Tm3Mn9Sn3Si2 (P-62m)

The starting structure is that of Ho3Rh9Sn3Si2 (P-62m), with Ho replaced by Tm, and Rh replaced by Mn.

Method
VASP relaxed the atoms and the lattice in PBE, with PBE PAW potentials (Si, Mn_pv, Sn_d, Tm_3), a 520 eV cutoff, Gaussian smearing of 0.1 eV and 3×3×7 k-points along the computed cell's own vectors. The spins are collinear and spin–orbit coupling is left out, so no moment has an orbital part. An atom's moment is the part within a sphere round it, so the atoms' moments needn't add up to the cell's. In a test, such moments on V to Ni lay typically 0.2 to 0.4 μB from measured ordered moments. In a test, a search of spin orders like the one below ended with antiparallel spins for three in four known antiferromagnets, and with parallel ones for seven in eight ferromagnets.

Computing times, on virtual CPUs of a shared Intel Xeon server
Method | k-points | Work | Runs | Total CPU time
PBE (VASP) | 3×3×7 | 1 cell of 17 atoms, relaxed | 6 | 1.8 h
A total includes any relaxation, mostly from another method's geometry, and further runs for band edges, spin states, other properties or references, whose cells and meshes can differ.

The 4f electrons of Tm are frozen in the core, as in Tm³⁺, so no computed moment includes theirs. By Hund's rules the free ion has 7 μB, from spin and orbit together, and a crystal's field can lower that. The PBE formation energy is against the pure elements, each relaxed by the same method, and has no fitted corrections. In a test on known compounds, such values lay typically 0.05 eV per atom from measured enthalpies, and over 0.18 in one case of ten. It doesn't show whether the crystal is stable against other compounds.

Results
Property | Method and value
Net spin moment of the 17-atom cell, without the 4f electrons of Tm | PBE gives 20.74 μB
Formation energy | PBE gives −0.132 eV/atom
Volume | PBE gives 16.60 Å³ per atom

In PBE the state given has parallel spins, and no gap or one of under 0.1 eV. Its spins started with sizes of 4 μB on Mn. The crystal was first relaxed from a start with parallel spins, and two other patterns of signs were then tried at that geometry. The first state is the one given. The nearest other had antiparallel spins that don't cancel, with a net moment of 7.65 μB for this cell, and lay 24 meV per atom of Mn above it. An order that wasn't tried may lie lower. The relaxation kept the symmetry of the atoms and their starting spins. Any distortions of under 0.02 Å were then averaged out.

Structure
The crystal is hexagonal (P-62m). Its 17-atom cell in fractional coordinates:
a, b, c = 9.373, 9.373, 3.711 Å; α, β, γ = 90°, 90°, 120°
Si 0.3333 0.6667 0.5
Si 0.6667 0.3333 0.5
Mn 0.8106 0.5115 0
Mn 0.4885 0.2991 0
Mn 0.7009 0.1894 0
Mn 0.2991 0.4885 0
Mn 0.1894 0.7009 0
Mn 0.5115 0.8106 0
Mn 0.1529 0 0
Mn 0 0.1529 0
Mn 0.8471 0.8471 0
Sn 0.7517 0 0.5
Sn 0 0.7517 0.5
Sn 0.2483 0.2483 0.5
Tm 0.4007 0 0.5
Tm 0 0.4007 0.5
Tm 0.5993 0.5993 0.5

Spin moments in μB, without the 4f electrons of Tm, in the same order of atoms:
PBE: −0.11 −0.11 2.34 2.34 2.34 2.34 2.34 2.34 2.52 2.52 2.52 −0.13 −0.13 −0.13 −0.24 −0.24 −0.24